Relaxed structures: BaSrIn

The outermost plane of Ba on both faces of a (110) film of BaSrIn was replaced by Na, Ca or La. The film has 15 atoms in its cell. They relaxed, at the in-plane lattice that an earlier step gave it.

A (110) film of BaSrIn, about 14 Å thick, relaxed in PBEsol:
15
Lattice="8.1441 0 0 0 5.7588 0 0 0 24.5175" pbc="T T F"
Ba 4.088 2.879 6.464
In 6.113 0 6.675
Sr 7.935 2.879 6.756
In 2.089 2.879 9.34
Ba 0.046 0 9.447
Sr 4.116 0 9.404
In 6.141 0 12.259
Sr 0.02 2.879 12.259
Ba 4.109 2.879 12.259
Ba 0.046 0 15.071
Sr 4.116 0 15.113
In 2.089 2.879 15.177
In 6.113 0 17.843
Sr 7.935 2.879 17.761
Ba 4.088 2.879 18.054

A (110) film of BaSrIn, about 14 Å thick, relaxed in r2SCAN:
15
Lattice="8.1441 0 0 0 5.7588 0 0 0 24.5175" pbc="T T F"
Ba 4.069 2.879 6.245
In 6.117 0 6.504
Sr 7.94 2.879 6.582
In 2.093 2.879 9.243
Sr 4.136 0 9.3
Ba 0.029 0 9.361
In 6.149 0 12.259
Sr 0.04 2.879 12.259
Ba 4.09 2.879 12.259
Ba 0.029 0 15.157
Sr 4.136 0 15.218
In 2.093 2.879 15.274
Sr 7.94 2.879 17.936
In 6.117 0 18.013
Ba 4.069 2.879 18.272

A (110) film of BaSrIn, about 14 Å thick, with Na for the outermost Ba, relaxed in PBEsol:
15
Lattice="8.1441 0 0 0 5.7588 0 0 0 24.5895" pbc="T T F"
Sr 8.143 2.879 6.637
In 6.178 0 6.757
Na 4.425 2.879 7.126
Sr 3.916 0 9.421
In 1.96 2.879 9.443
Ba 8.047 0 9.455
In 6.031 0 12.295
Ba 4.019 2.879 12.295
Sr 8.09 2.879 12.295
Ba 8.047 0 15.135
In 1.96 2.879 15.147
Sr 3.916 0 15.169
Na 4.425 2.879 17.463
In 6.178 0 17.832
Sr 8.143 2.879 17.952

A (110) film of BaSrIn, about 14 Å thick, with Na for the outermost Ba, relaxed in r2SCAN:
15
Lattice="8.1441 0 0 0 5.7588 0 0 0 24.5895" pbc="T T F"
Sr 0.081 2.879 6.415
In 6.19 0 6.576
Na 4.478 2.879 7.051
Sr 3.872 0 9.327
Ba 7.96 0 9.34
In 1.939 2.879 9.349
In 6.033 0 12.295
Ba 3.998 2.879 12.295
Sr 8.118 2.879 12.295
Ba 7.96 0 15.25
In 1.939 2.879 15.241
Sr 3.872 0 15.262
Na 4.478 2.879 17.539
In 6.19 0 18.014
Sr 0.081 2.879 18.174

A (110) film of BaSrIn, about 14 Å thick, with Ca for the outermost Ba, relaxed in PBEsol:
15
Lattice="8.1441 0 0 0 5.7588 0 0 0 24.5895" pbc="T T F"
Sr 8.115 2.879 6.606
In 6.027 0 6.806
Ca 4.397 2.879 7.156
Ba 8.059 0 9.44
In 2.03 2.879 9.375
Sr 3.908 0 9.547
In 6.108 0 12.295
Sr 0.043 2.879 12.295
Ba 4.109 2.879 12.295
Sr 3.908 0 15.043
Ba 8.059 0 15.15
In 2.03 2.879 15.215
Ca 4.397 2.879 17.434
In 6.027 0 17.784
Sr 8.115 2.879 17.984

A (110) film of BaSrIn, about 14 Å thick, with Ca for the outermost Ba, relaxed in r2SCAN:
15
Lattice="8.1441 0 0 0 5.7588 0 0 0 24.5895" pbc="T T F"
Sr 0.01 2.879 6.379
In 6.05 0 6.611
Ca 4.403 2.879 7.013
Ba 7.998 0 9.32
In 2.024 2.879 9.271
Sr 3.903 0 9.461
In 6.115 0 12.295
Sr 0.061 2.879 12.295
Ba 4.094 2.879 12.295
Sr 3.903 0 15.129
Ba 7.998 0 15.269
In 2.024 2.879 15.318
Ca 4.403 2.879 17.576
In 6.05 0 17.978
Sr 0.01 2.879 18.21

A (110) film of BaSrIn, about 14 Å thick, with La for the outermost Ba, relaxed in PBEsol:
15
Lattice="8.1441 0 0 0 5.7588 0 0 0 24.5895" pbc="T T F"
Sr 8.043 2.879 6.599
In 5.896 0 6.738
La 4.354 2.879 7.06
In 2.096 2.879 9.317
Ba 8.081 0 9.408
Sr 4 0 9.569
In 6.167 0 12.295
Sr 0.065 2.879 12.295
Ba 4.163 2.879 12.295
Sr 4 0 15.02
Ba 8.081 0 15.181
In 2.096 2.879 15.272
La 4.354 2.879 17.529
In 5.896 0 17.852
Sr 8.043 2.879 17.99

A (110) film of BaSrIn, about 14 Å thick, with La for the outermost Ba, relaxed in r2SCAN:
15
Lattice="8.1441 0 0 0 5.7588 0 0 0 24.5895" pbc="T T F"
Sr 8.01 2.879 6.427
In 5.898 0 6.564
La 4.285 2.879 6.822
In 2.119 2.879 9.212
Ba 8.1 0 9.321
Sr 4.066 0 9.462
In 6.18 0 12.295
Sr 0.069 2.879 12.295
Ba 4.128 2.879 12.295
Sr 4.066 0 15.128
Ba 8.1 0 15.268
In 2.119 2.879 15.378
La 4.285 2.879 17.768
In 5.898 0 18.025
Sr 8.01 2.879 18.163
